Relaxed structures: PtFeO2

The outermost plane of Fe on both faces of a (11-20) film of PtFeO2 was replaced by Cr, Co or Ni. The film has 24 atoms in its cell. They relaxed, at the in-plane lattice that an earlier step gave it.

A (11-20) film of PtFeO2, about 8 Å thick (on the ordered crystal's own axes), spin-polarized, relaxed in PBEsol:
24
Lattice="6.2637 0.0033 0 -1.231 4.6444 0 0 0 19.9405" pbc="T T F"
O 5.009 0.576 6.456
O 0.024 4.072 6.456
Pt 3.132 0.002 6.603
Fe -0.616 2.322 6.646
Fe 0 0 7.743
O 0.65 1.768 7.939
Pt 2.516 2.324 7.926
O 4.383 2.88 7.939
O 5.09 0.509 9.238
O -0.057 4.139 9.238
Pt 3.132 0.002 9.275
Fe -0.616 2.322 9.283
Fe 0 0 10.658
O 0.558 1.817 10.703
Pt 2.516 2.324 10.666
O 4.474 2.831 10.703
Pt 3.132 0.002 12.015
O 4.998 0.558 12.002
O 0.034 4.09 12.002
Fe -0.616 2.322 12.197
Fe 0 0 13.295
Pt 2.516 2.324 13.337
O 0.639 1.749 13.485
O 4.393 2.898 13.485

A (11-20) film of PtFeO2, about 8 Å thick (on the ordered crystal's own axes), with Cr for the outermost Fe, spin-polarized, relaxed in PBEsol:
24
Lattice="6.2637 0.0033 0 -1.231 4.6444 0 0 0 20.03" pbc="T T F"
O 5.023 0.547 6.516
O 0.01 4.101 6.516
Cr -0.616 2.322 6.607
Pt 3.132 0.002 6.651
Fe 0 0 7.827
O 0.602 1.797 7.921
Pt 2.516 2.324 7.909
O 4.431 2.851 7.921
Pt 3.132 0.002 9.337
O 5.077 0.511 9.295
Fe -0.616 2.322 9.342
O -0.044 4.137 9.295
Fe 0 0 10.688
O 0.571 1.815 10.735
Pt 2.516 2.324 10.693
O 4.461 2.833 10.735
Pt 3.132 0.002 12.121
O 5.047 0.528 12.109
O -0.014 4.119 12.109
Fe -0.616 2.322 12.203
Cr 0 0 13.423
Pt 2.516 2.324 13.379
O 0.625 1.779 13.514
O 4.407 2.869 13.514

A (11-20) film of PtFeO2, about 8 Å thick (on the ordered crystal's own axes), with Co for the outermost Fe, spin-polarized, relaxed in PBEsol:
24
Lattice="6.2637 0.0033 0 -1.231 4.6444 0 0 0 20.03" pbc="T T F"
O 5.008 0.566 6.484
O 0.024 4.081 6.484
Pt 3.132 0.002 6.644
Co -0.616 2.322 6.604
Fe 0 0 7.753
O 0.618 1.787 7.98
Pt 2.516 2.324 7.966
O 4.414 2.861 7.98
Pt 3.132 0.002 9.314
O 5.084 0.508 9.269
O -0.051 4.139 9.269
Fe -0.616 2.322 9.361
Fe 0 0 10.669
Pt 2.516 2.324 10.716
O 0.564 1.817 10.761
O 4.468 2.83 10.761
Pt 3.132 0.002 12.064
O 5.03 0.538 12.05
O 0.003 4.109 12.05
Fe -0.616 2.322 12.277
Co 0 0 13.426
Pt 2.516 2.324 13.386
O 0.64 1.759 13.546
O 4.393 2.889 13.546

A (11-20) film of PtFeO2, about 8 Å thick (on the ordered crystal's own axes), with Ni for the outermost Fe, spin-polarized, relaxed in PBEsol:
24
Lattice="6.2637 0.0033 0 -1.231 4.6444 0 0 0 20.03" pbc="T T F"
O 5.02 0.568 6.537
Ni -0.616 2.322 6.528
O 0.013 4.08 6.537
Pt 3.132 0.002 6.702
Fe 0 0 7.804
O 0.607 1.785 7.944
Pt 2.516 2.324 7.947
O 4.426 2.863 7.944
Pt 3.132 0.002 9.343
O 5.087 0.507 9.302
Fe -0.616 2.322 9.306
O -0.054 4.14 9.302
Fe 0 0 10.724
O 0.561 1.818 10.728
Pt 2.516 2.324 10.687
O 4.471 2.829 10.728
Pt 3.132 0.002 12.083
O 5.041 0.541 12.086
O -0.009 4.107 12.086
Fe -0.616 2.322 12.226
Pt 2.516 2.324 13.328
Ni 0 0 13.502
O 0.628 1.758 13.493
O 4.404 2.89 13.493
